Relaxed structures: HgZn4SSe4

In HgZn4SSe4, a fraction x of the Se atoms was replaced by Te. Every composition used one cell of 20 atoms with 8 of these sites, and the atoms and the lattice relaxed.

HgZn4SSe4 (F222), relaxed in r2SCAN (VASP):
{"group": "F222", "cell": {"a": 5.683, "b": 5.695, "c": 28.802}, "sites": [["Hg", "4b", 0, 0, 0.5], ["S", "4d", 0.25, 0.25, 0.75], ["Se", "8h", 0.25, 0.25, 0.1574], ["Se", "8h", 0.25, 0.25, 0.5601], ["Zn", "8g", 0, 0, 0.1084], ["Zn", "8g", 0, 0, 0.2938]]}

HgZn4SSe4 (F222), relaxed in PBEsol (VASP):
{"group": "F222", "cell": {"a": 5.657, "b": 5.66, "c": 28.645}, "sites": [["Hg", "4b", 0, 0, 0.5], ["S", "4c", 0.25, 0.25, 0.25], ["Se", "8h", 0.25, 0.25, 0.0598], ["Se", "8h", 0.25, 0.25, 0.6573], ["Zn", "8g", 0, 0, 0.1083], ["Zn", "8g", 0, 0, 0.2937]]}

HgZn4SSe4 (F222), relaxed in optPBE-vdW (VASP):
{"group": "F222", "cell": {"a": 5.778, "b": 5.784, "c": 29.341}, "sites": [["Hg", "4b", 0, 0, 0.5], ["S", "4c", 0.25, 0.25, 0.25], ["Se", "8h", 0.25, 0.25, 0.0602], ["Se", "8h", 0.25, 0.25, 0.6575], ["Zn", "8g", 0, 0, 0.1086], ["Zn", "8g", 0, 0, 0.2937]]}

HgZn4SSe4 (started in F222), relaxed in LDA (GPAW):
{"group": "I-4m2", "cell": {"a": 3.946, "c": 28.284}, "sites": [["Hg", "2b", 0, 0, 0.5], ["S", "2d", 0, 0.5, 0.75], ["Se", "4f", 0, 0.5, 0.1574], ["Se", "4f", 0, 0.5, 0.5602], ["Zn", "4e", 0, 0, 0.1085], ["Zn", "4e", 0, 0, 0.2936]]}

Hg2Zn8S2Te3Se5 (C2), relaxed in PBEsol (VASP):
{"group": "C2", "cell": {"a": 5.795, "b": 29.187, "c": 5.793, "beta": 90.17}, "sites": [["Hg", "4c", 0.2357, 0.753, 0.2454], ["S", "2a", 0, 0.4996, 0], ["S", "2b", 0, 0.9987, 0.5], ["Se", "2a", 0, 0.0913, 0], ["Se", "2a", 0, 0.3092, 0], ["Se", "2a", 0, 0.6916, 0], ["Se", "2b", 0, 0.4072, 0.5], ["Se", "2b", 0, 0.8112, 0.5], ["Te", "2a", 0, 0.9066, 0], ["Te", "2b", 0, 0.1927, 0.5], ["Te", "2b", 0, 0.5916, 0.5], ["Zn", "4c", 0.2351, 0.3566, 0.2597], ["Zn", "4c", 0.2373, 0.041, 0.7584], ["Zn", "4c", 0.2391, 0.4575, 0.7406], ["Zn", "4c", 0.2497, 0.1421, 0.227]]}

Hg2Zn8S2Te3Se5 (C2), relaxed in LDA (GPAW):
{"group": "C2", "cell": {"a": 5.712, "b": 28.822, "c": 5.71, "beta": 90.17}, "sites": [["Hg", "4c", 0.2349, 0.2529, 0.7441], ["S", "2a", 0, 0.4988, 0], ["S", "2b", 0, 0.9995, 0.5], ["Se", "2a", 0, 0.3114, 0], ["Se", "2a", 0, 0.9074, 0], ["Se", "2b", 0, 0.191, 0.5], ["Se", "2b", 0, 0.5913, 0.5], ["Se", "2b", 0, 0.8096, 0.5], ["Te", "2a", 0, 0.0914, 0], ["Te", "2a", 0, 0.6927, 0], ["Te", "2b", 0, 0.4067, 0.5], ["Zn", "4c", 0.2354, 0.8568, 0.7599], ["Zn", "4c", 0.2377, 0.541, 0.2587], ["Zn", "4c", 0.2395, 0.9575, 0.2404], ["Zn", "4c", 0.2489, 0.6419, 0.7286]]}

Hg2Zn8S2Te5Se3 (C2), relaxed in PBEsol (VASP):
{"group": "C2", "cell": {"a": 5.885, "b": 29.567, "c": 5.878, "beta": 90.0}, "sites": [["Hg", "4c", 0.2464, 0.7484, 0.2666], ["S", "2a", 0, 0.5024, 0], ["S", "2b", 0, 0.0025, 0.5], ["Se", "2a", 0, 0.0908, 0], ["Se", "2b", 0, 0.1894, 0.5], ["Se", "2b", 0, 0.8081, 0.5], ["Te", "2a", 0, 0.3068, 0], ["Te", "2a", 0, 0.6893, 0], ["Te", "2a", 0, 0.91, 0], ["Te", "2b", 0, 0.408, 0.5], ["Te", "2b", 0, 0.5927, 0.5], ["Zn", "4c", 0.2234, 0.1407, 0.2486], ["Zn", "4c", 0.2356, 0.8561, 0.7421], ["Zn", "4c", 0.2437, 0.0428, 0.7595], ["Zn", "4c", 0.2458, 0.462, 0.7479]]}

Hg2Zn8S2Te5Se3 (C2), relaxed in optPBE-vdW (VASP):
{"group": "C2", "cell": {"a": 6.016, "b": 30.329, "c": 6.007, "beta": 90.0}, "sites": [["Hg", "4c", 0.2462, 0.2516, 0.7355], ["S", "2a", 0, 0.4976, 0], ["S", "2b", 0, 0.9976, 0.5], ["Se", "2a", 0, 0.9093, 0], ["Se", "2b", 0, 0.1915, 0.5], ["Se", "2b", 0, 0.811, 0.5], ["Te", "2a", 0, 0.0899, 0], ["Te", "2a", 0, 0.3111, 0], ["Te", "2a", 0, 0.6928, 0], ["Te", "2b", 0, 0.4075, 0.5], ["Te", "2b", 0, 0.5917, 0.5], ["Zn", "4c", 0.2232, 0.8595, 0.7507], ["Zn", "4c", 0.2355, 0.1435, 0.2584], ["Zn", "4c", 0.244, 0.9572, 0.2412], ["Zn", "4c", 0.2455, 0.5383, 0.2517]]}

Hg2Zn8S2Te5Se3 (C2), relaxed in LDA (GPAW):
{"group": "C2", "cell": {"a": 5.799, "b": 29.179, "c": 5.795, "beta": 90.0}, "sites": [["Hg", "4c", 0.2465, 0.2516, 0.7318], ["S", "2a", 0, 0.4977, 0], ["S", "2b", 0, 0.9976, 0.5], ["Se", "2a", 0, 0.9093, 0], ["Se", "2b", 0, 0.1914, 0.5], ["Se", "2b", 0, 0.8111, 0.5], ["Te", "2a", 0, 0.0899, 0], ["Te", "2a", 0, 0.3107, 0], ["Te", "2a", 0, 0.6931, 0], ["Te", "2b", 0, 0.4074, 0.5], ["Te", "2b", 0, 0.5919, 0.5], ["Zn", "4c", 0.2244, 0.8594, 0.7526], ["Zn", "4c", 0.2365, 0.1436, 0.2569], ["Zn", "4c", 0.2437, 0.9573, 0.2412], ["Zn", "4c", 0.2457, 0.5381, 0.252]]}

Hg2Zn8S2Te7Se (C2), relaxed in PBEsol (VASP):
{"group": "C2", "cell": {"a": 5.973, "b": 29.918, "c": 5.972, "beta": 90.06}, "sites": [["Hg", "4c", 0.2453, 0.2528, 0.7554], ["S", "2a", 0, 0.4985, 0], ["S", "2b", 0, 0, 0.5], ["Se", "2a", 0, 0.3097, 0], ["Te", "2a", 0, 0.0901, 0], ["Te", "2a", 0, 0.6921, 0], ["Te", "2a", 0, 0.9088, 0], ["Te", "2b", 0, 0.1923, 0.5], ["Te", "2b", 0, 0.4088, 0.5], ["Te", "2b", 0, 0.5893, 0.5], ["Te", "2b", 0, 0.8108, 0.5], ["Zn", "4c", 0.2358, 0.3575, 0.236], ["Zn", "4c", 0.2465, 0.9601, 0.2534], ["Zn", "4c", 0.2488, 0.6411, 0.7478], ["Zn", "4c", 0.2488, 0.5383, 0.2475]]}

Hg2Zn8S2Te7Se (C2), relaxed in LDA (GPAW):
{"group": "C2", "cell": {"a": 5.887, "b": 29.514, "c": 5.886, "beta": 90.07}, "sites": [["Hg", "4c", 0.2444, 0.7527, 0.2563], ["S", "2a", 0, 0.4999, 0], ["S", "2b", 0, 0.9986, 0.5], ["Se", "2b", 0, 0.8102, 0.5], ["Te", "2a", 0, 0.0892, 0], ["Te", "2a", 0, 0.3107, 0], ["Te", "2a", 0, 0.692, 0], ["Te", "2a", 0, 0.9088, 0], ["Te", "2b", 0, 0.1918, 0.5], ["Te", "2b", 0, 0.4089, 0.5], ["Te", "2b", 0, 0.5901, 0.5], ["Zn", "4c", 0.2371, 0.8576, 0.737], ["Zn", "4c", 0.2471, 0.4601, 0.7533], ["Zn", "4c", 0.2484, 0.141, 0.2475], ["Zn", "4c", 0.2493, 0.0384, 0.7474]]}

HgZn4STe4 (F222), relaxed in r2SCAN (VASP):
{"group": "F222", "cell": {"a": 6.056, "b": 6.065, "c": 30.302}, "sites": [["Hg", "4b", 0, 0, 0.5], ["S", "4d", 0.25, 0.25, 0.75], ["Te", "8h", 0.25, 0.25, 0.161], ["Te", "8h", 0.25, 0.25, 0.5599], ["Zn", "8g", 0, 0, 0.1103], ["Zn", "8g", 0, 0, 0.2885]]}

HgZn4STe4 (F222), relaxed in PBEsol (VASP):
{"group": "F222", "cell": {"a": 6.015, "b": 6.018, "c": 30.077}, "sites": [["Hg", "4b", 0, 0, 0.5], ["S", "4c", 0.25, 0.25, 0.25], ["Te", "8h", 0.25, 0.25, 0.0597], ["Te", "8h", 0.25, 0.25, 0.6609], ["Zn", "8g", 0, 0, 0.1102], ["Zn", "8g", 0, 0, 0.2884]]}

HgZn4STe4 (F222), relaxed in optPBE-vdW (VASP):
{"group": "F222", "cell": {"a": 6.148, "b": 6.15, "c": 30.887}, "sites": [["Hg", "4b", 0, 0, 0.5], ["S", "4c", 0.25, 0.25, 0.25], ["Te", "8h", 0.25, 0.25, 0.06], ["Te", "8h", 0.25, 0.25, 0.661], ["Zn", "8g", 0, 0, 0.1103], ["Zn", "8g", 0, 0, 0.2887]]}

HgZn4STe4 (started in F222), relaxed in LDA (GPAW):
{"group": "I-4m2", "cell": {"a": 4.193, "c": 29.661}, "sites": [["Hg", "2b", 0, 0, 0.5], ["S", "2d", 0, 0.5, 0.75], ["Te", "4f", 0, 0.5, 0.1609], ["Te", "4f", 0, 0.5, 0.56], ["Zn", "4e", 0, 0, 0.1103], ["Zn", "4e", 0, 0, 0.2885]]}
